Ba3SrZn4In4 (Pm)

This crystal was built from BaZnIn (C2/m) by replacing 25% of the Ba by Sr in an ordered pattern.

Method
r2SCAN: meta-GGA DFT, gave the structure
PBEsol: plane-wave DFT, relaxed for itself
PET-OMAD-S: machine-learned potential, relaxed for itself

Computing times, on virtual CPUs of a shared AMD EPYC server
Method | k-points | One run
r2SCAN | 6×4×4 | 2.7 min on 1 CPU
PBEsol | 6×4×4 | 2.2 min on 1 CPU
PET-OMAD-S | n/a | under 1 s on 1 CPU
One run is the wall time to compute the 12-atom cell from scratch, at fixed geometry with those k-points, plus any analysis of its bands, orbitals and charges, which differs between methods.

The density of states is a broadened average over interpolated bands, and can be 20% or more from the value at the Fermi level itself.

Structure
data_Ba3SrZn4In4
_symmetry_space_group_name_H-M 'Pm'
_symmetry_Int_Tables_number 6
_cell_length_a 8.302
_cell_length_b 4.974
_cell_length_c 8.384
_cell_angle_alpha 90
_cell_angle_beta 91.84
_cell_angle_gamma 90
loop_
_atom_site_label
_atom_site_fract_x
_atom_site_fract_y
_atom_site_fract_z
Zn1 0.059 0 0.3392
Zn2 0.5642 0.5 0.8511
Zn3 0.9325 0 0.6598
Zn4 0.4482 0.5 0.1531
In1 0.4343 0 0.3278
In2 0.926 0.5 0.8356
In3 0.5744 0 0.6734
In4 0.0633 0.5 0.1682
Sr1 0.7449 0 0.0445
Ba1 0.2464 0.5 0.553
Ba2 0.2535 0 0.9485
Ba3 0.7533 0.5 0.446

Properties
Property | r2SCAN | PBEsol | PET-OMAD-S
Formation energy (eV/atom) | −0.416 | −0.348 | −0.349
Volume per atom (Å³) | 28.84 | 27.36 | 27.32
Bulk modulus (GPa) | n/a | 34 | 33
Density of states within 0.4 eV of E_F (states/eV per atom) | 0.58 | 0.63 | n/a
Shear modulus (GPa) | n/a | 17 | 18
Debye temperature from elasticity (K) | n/a | 182 | 187

It has no band gap in r2SCAN.

Stability
At 0 K, r2SCAN finds no imaginary vibration at the zone centre. Its r2SCAN energy of mixing from BaZnIn and SrZnIn in the C2/m structure is +4 meV/atom.